Sr2Ni3Pd3Sn (P1)

Sr2Ni3Pd3Sn was built from Sr2Pd6Sn (C2/m) by replacing 50% of the Pd by Ni in an ordered pattern.

How was it computed?
Structure relaxed by r2SCAN in our DFT code. Relaxed separately: the hybrid HSE06 (our DFT code) and PBEsol (our DFT code).

Computing times, on virtual CPUs of a shared AMD EPYC server
Method | k-points | One run
r2SCAN (our DFT code) | 6×6×5 | 3.9 min on 1 CPU
PBEsol (our DFT code) | 6×6×5 | 2.2 min on 1 CPU
r2SCAN+rVV10 (our DFT code) | 6×6×5 | 2.6 min on 1 CPU
HSE06 (our DFT code) | 6×6×5 | 5.3 min on 6 CPUs
One run is the wall time to compute the 9-atom cell from scratch, at fixed geometry with those k-points, plus any analysis of its bands, orbitals and charges, which differs between methods.

The properties listed below are for a state with no moment on Ni. HSE06 tends to make a metal's bands too wide and its moments too large, so a GGA is often nearer to measurement. The density of states is a broadened average over interpolated bands, and can be 20% or more from the value at the Fermi level itself.

What does the calculation predict?
Property | Method and value
Formation energy (eV/atom) | r2SCAN gives −0.276, HSE06 gives −0.332, PBEsol gives −0.281
Volume per atom (Å³) | r2SCAN gives 18.52, HSE06 gives 18.59, PBEsol gives 17.99
Bulk modulus (GPa) | r2SCAN gives 91, PBEsol gives 98
Density of states within 0.4 eV of E_F (states/eV per atom) | r2SCAN gives 0.70, HSE06 gives 0.30, PBEsol gives 0.76

It has no band gap in r2SCAN. It has none in HSE06 either. Local-orbital BLYP in the program SIESTA disagrees on the volume per atom, giving 20.03 Å³.

What is known of its stability?
At 0 K, PBEsol finds no imaginary vibration at the zone centre, though the machine-learned potential PET-OMat-S finds it unstable, with imaginary vibration in a supercell of 72 atoms (down to 28i cm⁻¹). Its r2SCAN energy of mixing from Sr2Pd6Sn and Sr2Ni6Sn in the C2/m structure is +15 meV/atom.

Where are the atoms?
The crystal is triclinic (P1). Its primitive cell in POSCAR format:
Sr2Ni3Pd3Sn
1.0
4.9739 -2.8301 0.0057
4.988 2.8544 -0.0094
-1.5919 -0.0198 5.8864
Sr Ni Pd Sn
2 3 3 1
Direct
0.3531 0.3652 0.1735
0.635 0.6394 0.8265
0.1305 0.1238 0.661
0.8873 0.3903 0.3366
0.5764 0.1157 0.6714
0.8868 0.9053 0.3466
0.1287 0.5731 0.6724
0.4174 0.8661 0.3279
0.9846 0.0211 0.9842